Crystal record: CeLaTa2Te2 (P4mm)

The starting structure is that of LaSbTe (P4/nmm), with half of the La replaced by Ce and Sb replaced by Ta in one ordered arrangement.

How was it computed?
The geometry is from PBE (GPAW, 500 eV cutoff) under symmetry constraints. Single-point runs followed with r2SCAN (GPAW). Values from the machine-learned potential SevenNet-l3i5 follow a separate relaxation.

Computing times, on virtual CPUs of a shared server
Method | k-points | One run
PBE (GPAW) | 9×9×4 | 9.6 min on 6 CPUs
r2SCAN (GPAW) | 9×9×4 | 68 min on 2 CPUs
SevenNet-l3i5 | n/a | under 1 s on 1 CPU
One run is the wall time to compute the 6-atom cell from scratch, at fixed geometry with those k-points, plus any analysis of its bands, orbitals and charges, which differs between methods.

A machine-learned potential finds that this structure, once disturbed, distorts and gains at least 89 meV per atom. The density of states is a broadened average over interpolated bands, and can be 20% or more from the value at the Fermi level itself.

Where are the atoms?
The crystal is tetragonal (P4mm). Its primitive cell in JSON:
{"lattice_angstrom": [[4.1539, 0.0, 0.0], [0.0, 4.1539, 0.0], [0.0, 0.0, 10.265]], "species": ["Te", "Te", "La", "Ce", "Ta", "Ta"], "fractional": [[0.0, 0.0, 0.383], [0.5, 0.5, 0.7604], [0.5, 0.5, 0.2468], [0.0, 0.0, 0.6938], [0.0, 0.5, 0.958], [0.5, 0.0, 0.958]]}

What is known of its stability?
At 0 K, SevenNet-l3i5 finds it unstable, with imaginary vibration in a supercell of 24 atoms (down to 40i cm⁻¹).

What does the calculation predict?
Formation energy (eV/atom): PBE gives −0.301, SevenNet-l3i5 gives −0.413
Volume per atom (Å³): PBE gives 29.52, SevenNet-l3i5 gives 29.62
Bulk modulus (GPa): SevenNet-l3i5 gives 68
Density of states at E_F (states/eV per atom): PBE gives 1.59, r2SCAN gives 1.39

It has no band gap in PBE, and the states at the Fermi level are mainly Ce f and Ta d.